Relaxed structures: BaMg2Bi2

In BaMg2Bi2, every Bi atom was replaced by As or Sb. Each began in the structure of BaMg2Bi2, and the atoms and the lattice relaxed within its symmetry.

BaMg2Bi2 (P-3m1), relaxed in PBEsol (VASP):
{"group": "P-3m1", "cell": {"a": 4.853, "c": 8.165}, "sites": [["Ba", "1a", 0, 0, 0], ["Bi", "2d", "1/3", "2/3", 0.2611], ["Mg", "2d", "1/3", "2/3", 0.6233]]}

BaMg2Bi2 (P-3m1), relaxed in LDA (SIESTA):
{"group": "P-3m1", "cell": {"a": 4.812, "c": 8.079}, "sites": [["Ba", "1a", 0, 0, 0], ["Bi", "2d", "1/3", "2/3", 0.2596], ["Mg", "2d", "1/3", "2/3", 0.6238]]}

BaMg2Sb2 (P-3m1), held on the lattice of BaMg2Bi2, relaxed in PBEsol (VASP):
{"group": "P-3m1", "cell": {"a": 4.853, "c": 8.165}, "sites": [["Ba", "1a", 0, 0, 0], ["Mg", "2d", "1/3", "2/3", 0.6248], ["Sb", "2d", "1/3", "2/3", 0.2663]]}

BaMg2Sb2 (P-3m1), held on the lattice of BaMg2Bi2, relaxed in LDA (SIESTA):
{"group": "P-3m1", "cell": {"a": 4.812, "c": 8.079}, "sites": [["Ba", "1a", 0, 0, 0], ["Mg", "2d", "1/3", "2/3", 0.6251], ["Sb", "2d", "1/3", "2/3", 0.2653]]}
